Relaxed structures: Ca3N2

Biaxial strain was applied to Ca3N2 in the (10-10) plane. Positive strain is tensile. The atoms and the rest of the lattice relaxed, so that the only stress is the imposed one.

Ca3N2 (P-3m1), relaxed in AM05 (VASP):
{"group": "P-3m1", "cell": {"a": 3.832, "c": 6.708}, "sites": [["Ca", "1a", 0, 0, 0], ["Ca", "2d", "1/3", "2/3", 0.3376], ["N", "2d", "1/3", "2/3", 0.7674]]}

Ca3N2 (P-3m1), relaxed in TPSSh (VASP):
{"group": "P-3m1", "cell": {"a": 3.89, "c": 6.652}, "sites": [["Ca", "1a", 0, 0, 0], ["Ca", "2d", "1/3", "2/3", 0.3381], ["N", "2d", "1/3", "2/3", 0.7641]]}

Ca3N2 (P-3m1), -2.4% biaxial strain in the (10-10) plane, relaxed in HSE06 (our DFT code):
{"group": "C2/m", "cell": {"a": 6.959, "b": 3.781, "c": 6.472, "beta": 92.48}, "sites": [["Ca", "2a", 0, 0, 0], ["Ca", "4i", 0.167, 0.5, 0.6602], ["N", "4i", 0.1552, 0.5, 0.241]]}

Ca3N2 (P-3m1), -2.4% biaxial strain in the (10-10) plane, relaxed in PBEsol (our DFT code):
{"group": "C2/m", "cell": {"a": 6.893, "b": 3.742, "c": 6.462, "beta": 92.45}, "sites": [["Ca", "2a", 0, 0, 0], ["Ca", "4i", 0.1664, 0.5, 0.6596], ["N", "4i", 0.1554, 0.5, 0.2385]]}

Ca3N2 (P-3m1), -2.4% biaxial strain in the (10-10) plane, relaxed in r2SCAN (our DFT code):
{"group": "C2/m", "cell": {"a": 6.969, "b": 3.788, "c": 6.41, "beta": 92.37}, "sites": [["Ca", "2a", 0, 0, 0], ["Ca", "4i", 0.1665, 0.5, 0.6596], ["N", "4i", 0.156, 0.5, 0.2406]]}

Ca3N2 (P-3m1), -2.4% biaxial strain in the (10-10) plane, relaxed in SOGGA (VASP):
{"group": "C2/m", "cell": {"a": 6.906, "b": 3.75, "c": 6.428, "beta": 92.4}, "sites": [["Ca", "2a", 0, 0, 0], ["Ca", "4i", 0.1662, 0.5, 0.6595], ["N", "4i", 0.1558, 0.5, 0.2383]]}

Ca3N2 (P-3m1), -2.4% biaxial strain in the (10-10) plane, relaxed in r2SCAN+D3(BJ)-ATM (our DFT code):
{"group": "C2/m", "cell": {"a": 6.953, "b": 3.781, "c": 6.328, "beta": 92.24}, "sites": [["Ca", "2a", 0, 0, 0], ["Ca", "4i", 0.1661, 0.5, 0.6596], ["N", "4i", 0.1568, 0.5, 0.2402]]}

Ca3N2 (P-3m1), -2.4% biaxial strain in the (10-10) plane, relaxed in TPSSh (VASP):
{"group": "C2/m", "cell": {"a": 6.989, "b": 3.796, "c": 6.497, "beta": 92.47}, "sites": [["Ca", "2a", 0, 0, 0], ["Ca", "4i", 0.1666, 0.5, 0.6602], ["N", "4i", 0.1553, 0.5, 0.2399]]}

Ca3N2 (P-3m1), -1.2% biaxial strain in the (10-10) plane, relaxed in HSE06 (our DFT code):
{"group": "C2/m", "cell": {"a": 6.822, "b": 3.827, "c": 6.551, "beta": 91.16}, "sites": [["Ca", "2a", 0, 0, 0], ["Ca", "4i", 0.1667, 0.5, 0.661], ["N", "4i", 0.1612, 0.5, 0.2386]]}

Ca3N2 (P-3m1), -1.2% biaxial strain in the (10-10) plane, relaxed in PBEsol (our DFT code):
{"group": "C2/m", "cell": {"a": 6.754, "b": 3.789, "c": 6.54, "beta": 91.12}, "sites": [["Ca", "2a", 0, 0, 0], ["Ca", "4i", 0.1664, 0.5, 0.6606], ["N", "4i", 0.1614, 0.5, 0.2357]]}

Ca3N2 (P-3m1), -1.2% biaxial strain in the (10-10) plane, relaxed in r2SCAN (our DFT code):
{"group": "C2/m", "cell": {"a": 6.834, "b": 3.834, "c": 6.488, "beta": 91.11}, "sites": [["Ca", "2a", 0, 0, 0], ["Ca", "4i", 0.1665, 0.5, 0.6601], ["N", "4i", 0.1615, 0.5, 0.2385]]}

Ca3N2 (P-3m1), -1.2% biaxial strain in the (10-10) plane, relaxed in SOGGA (VASP):
{"group": "C2/m", "cell": {"a": 6.768, "b": 3.796, "c": 6.506, "beta": 91.11}, "sites": [["Ca", "2a", 0, 0, 0], ["Ca", "4i", 0.1663, 0.5, 0.6603], ["N", "4i", 0.1615, 0.5, 0.2358]]}

Ca3N2 (P-3m1), -1.2% biaxial strain in the (10-10) plane, relaxed in r2SCAN+D3(BJ)-ATM (our DFT code):
{"group": "C2/m", "cell": {"a": 6.822, "b": 3.828, "c": 6.405, "beta": 91.06}, "sites": [["Ca", "2a", 0, 0, 0], ["Ca", "4i", 0.1663, 0.5, 0.6598], ["N", "4i", 0.1619, 0.5, 0.2386]]}

Ca3N2 (P-3m1), -1.2% biaxial strain in the (10-10) plane, relaxed in TPSSh (VASP):
{"group": "C2/m", "cell": {"a": 6.854, "b": 3.843, "c": 6.576, "beta": 91.17}, "sites": [["Ca", "2a", 0, 0, 0], ["Ca", "4i", 0.1665, 0.5, 0.6611], ["N", "4i", 0.1612, 0.5, 0.2374]]}

Ca3N2 (P-3m1), +1.2% biaxial strain in the (10-10) plane, relaxed in HSE06 (our DFT code):
{"group": "C2/m", "cell": {"a": 6.613, "b": 3.92, "c": 6.71, "beta": 91.01}, "sites": [["Ca", "2a", 0, 0, 0], ["Ca", "4i", 0.1668, 0.5, 0.3374], ["N", "4i", 0.1716, 0.5, 0.7637]]}

Ca3N2 (P-3m1), +1.2% biaxial strain in the (10-10) plane, relaxed in PBEsol (our DFT code):
{"group": "C2/m", "cell": {"a": 6.549, "b": 3.881, "c": 6.699, "beta": 90.95}, "sites": [["Ca", "2a", 0, 0, 0], ["Ca", "4i", 0.1672, 0.5, 0.3375], ["N", "4i", 0.1713, 0.5, 0.7671]]}

Ca3N2 (P-3m1), +1.2% biaxial strain in the (10-10) plane, relaxed in r2SCAN (our DFT code):
{"group": "C2/m", "cell": {"a": 6.627, "b": 3.927, "c": 6.646, "beta": 90.97}, "sites": [["Ca", "2a", 0, 0, 0], ["Ca", "4i", 0.1671, 0.5, 0.3389], ["N", "4i", 0.1713, 0.5, 0.7634]]}

Ca3N2 (P-3m1), +1.2% biaxial strain in the (10-10) plane, relaxed in SOGGA (VASP):
{"group": "C2/m", "cell": {"a": 6.562, "b": 3.888, "c": 6.664, "beta": 90.94}, "sites": [["Ca", "2a", 0, 0, 0], ["Ca", "4i", 0.1673, 0.5, 0.3381], ["N", "4i", 0.1711, 0.5, 0.7667]]}

Ca3N2 (P-3m1), +1.2% biaxial strain in the (10-10) plane, relaxed in r2SCAN+D3(BJ)-ATM (our DFT code):
{"group": "C2/m", "cell": {"a": 6.618, "b": 3.921, "c": 6.561, "beta": 90.93}, "sites": [["Ca", "2a", 0, 0, 0], ["Ca", "4i", 0.1672, 0.5, 0.3398], ["N", "4i", 0.171, 0.5, 0.7628]]}

Ca3N2 (P-3m1), +1.2% biaxial strain in the (10-10) plane, relaxed in TPSSh (VASP):
{"group": "C2/m", "cell": {"a": 6.643, "b": 3.937, "c": 6.735, "beta": 90.99}, "sites": [["Ca", "2a", 0, 0, 0], ["Ca", "4i", 0.167, 0.5, 0.3373], ["N", "4i", 0.1715, 0.5, 0.7651]]}

Ca3N2 (P-3m1), +2.4% biaxial strain in the (10-10) plane, relaxed in HSE06 (our DFT code):
{"group": "C2/m", "cell": {"a": 6.534, "b": 3.967, "c": 6.79, "beta": 91.88}, "sites": [["Ca", "2a", 0, 0, 0], ["Ca", "4i", 0.1672, 0.5, 0.3366], ["N", "4i", 0.176, 0.5, 0.764]]}

Ca3N2 (P-3m1), +2.4% biaxial strain in the (10-10) plane, relaxed in PBEsol (our DFT code):
{"group": "C2/m", "cell": {"a": 6.471, "b": 3.927, "c": 6.779, "beta": 91.77}, "sites": [["Ca", "2a", 0, 0, 0], ["Ca", "4i", 0.1679, 0.5, 0.3366], ["N", "4i", 0.1753, 0.5, 0.7675]]}

Ca3N2 (P-3m1), +2.4% biaxial strain in the (10-10) plane, relaxed in r2SCAN (our DFT code):
{"group": "C2/m", "cell": {"a": 6.547, "b": 3.974, "c": 6.725, "beta": 91.82}, "sites": [["Ca", "2a", 0, 0, 0], ["Ca", "4i", 0.1676, 0.5, 0.3384], ["N", "4i", 0.1755, 0.5, 0.7635]]}

Ca3N2 (P-3m1), +2.4% biaxial strain in the (10-10) plane, relaxed in SOGGA (VASP):
{"group": "C2/m", "cell": {"a": 6.483, "b": 3.934, "c": 6.744, "beta": 91.75}, "sites": [["Ca", "2a", 0, 0, 0], ["Ca", "4i", 0.1681, 0.5, 0.3374], ["N", "4i", 0.1751, 0.5, 0.767]]}

Ca3N2 (P-3m1), +2.4% biaxial strain in the (10-10) plane, relaxed in AM05 (VASP):
{"group": "C2/m", "cell": {"a": 6.472, "b": 3.924, "c": 6.87, "beta": 91.71}, "sites": [["Ca", "2a", 0, 0, 0], ["Ca", "4i", 0.1678, 0.5, 0.3352], ["N", "4i", 0.175, 0.5, 0.7694]]}

Ca3N2 (P-3m1), +2.4% biaxial strain in the (10-10) plane, relaxed in r2SCAN+D3(BJ)-ATM (our DFT code):
{"group": "C2/m", "cell": {"a": 6.537, "b": 3.967, "c": 6.639, "beta": 91.76}, "sites": [["Ca", "2a", 0, 0, 0], ["Ca", "4i", 0.168, 0.5, 0.3395], ["N", "4i", 0.175, 0.5, 0.7626]]}

Ca3N2 (P-3m1), +2.4% biaxial strain in the (10-10) plane, relaxed in TPSSh (VASP):
{"group": "C2/m", "cell": {"a": 6.562, "b": 3.983, "c": 6.816, "beta": 91.85}, "sites": [["Ca", "2a", 0, 0, 0], ["Ca", "4i", 0.1676, 0.5, 0.3366], ["N", "4i", 0.1758, 0.5, 0.7653]]}

Ca3N2 (P-3m1), +2.4% biaxial strain in the (10-10) plane, other dimensions held, relaxed in HSE06 (our DFT code):
{"group": "C2/m", "cell": {"a": 6.709, "b": 3.967, "c": 6.789, "beta": 90.0}, "sites": [["Ca", "2a", 0, 0, 0], ["Ca", "4i", 0.1662, 0.5, 0.3355], ["N", "4i", 0.1705, 0.5, 0.7632]]}

Ca3N2 (P-3m1), +2.4% biaxial strain in the (10-10) plane, other dimensions held, relaxed in PBEsol (our DFT code):
{"group": "C2/m", "cell": {"a": 6.642, "b": 3.927, "c": 6.778, "beta": 90.0}, "sites": [["Ca", "2a", 0, 0, 0], ["Ca", "4i", 0.1663, 0.5, 0.3351], ["N", "4i", 0.1704, 0.5, 0.7668]]}

Ca3N2 (P-3m1), +2.4% biaxial strain in the (10-10) plane, other dimensions held, relaxed in r2SCAN (our DFT code):
{"group": "C2/m", "cell": {"a": 6.722, "b": 3.974, "c": 6.724, "beta": 90.0}, "sites": [["Ca", "2a", 0, 0, 0], ["Ca", "4i", 0.1663, 0.5, 0.3372], ["N", "4i", 0.1703, 0.5, 0.7625]]}

Ca3N2 (P-3m1), +2.4% biaxial strain in the (10-10) plane, other dimensions held, relaxed in SOGGA (VASP):
{"group": "C2/m", "cell": {"a": 6.655, "b": 3.934, "c": 6.743, "beta": 90.0}, "sites": [["Ca", "2a", 0, 0, 0], ["Ca", "4i", 0.1664, 0.5, 0.3359], ["N", "4i", 0.1703, 0.5, 0.7663]]}

Ca3N2 (P-3m1), +2.4% biaxial strain in the (10-10) plane, other dimensions held, relaxed in r2SCAN+D3(BJ)-ATM (our DFT code):
{"group": "C2/m", "cell": {"a": 6.711, "b": 3.967, "c": 6.638, "beta": 90.0}, "sites": [["Ca", "2a", 0, 0, 0], ["Ca", "4i", 0.1665, 0.5, 0.3383], ["N", "4i", 0.1702, 0.5, 0.7617]]}

Ca3N2 (P-3m1), +2.4% biaxial strain in the (10-10) plane, other dimensions held, relaxed in TPSSh (VASP):
{"group": "C2/m", "cell": {"a": 6.737, "b": 3.983, "c": 6.815, "beta": 90.0}, "sites": [["Ca", "2a", 0, 0, 0], ["Ca", "4i", 0.1663, 0.5, 0.3354], ["N", "4i", 0.1705, 0.5, 0.7645]]}
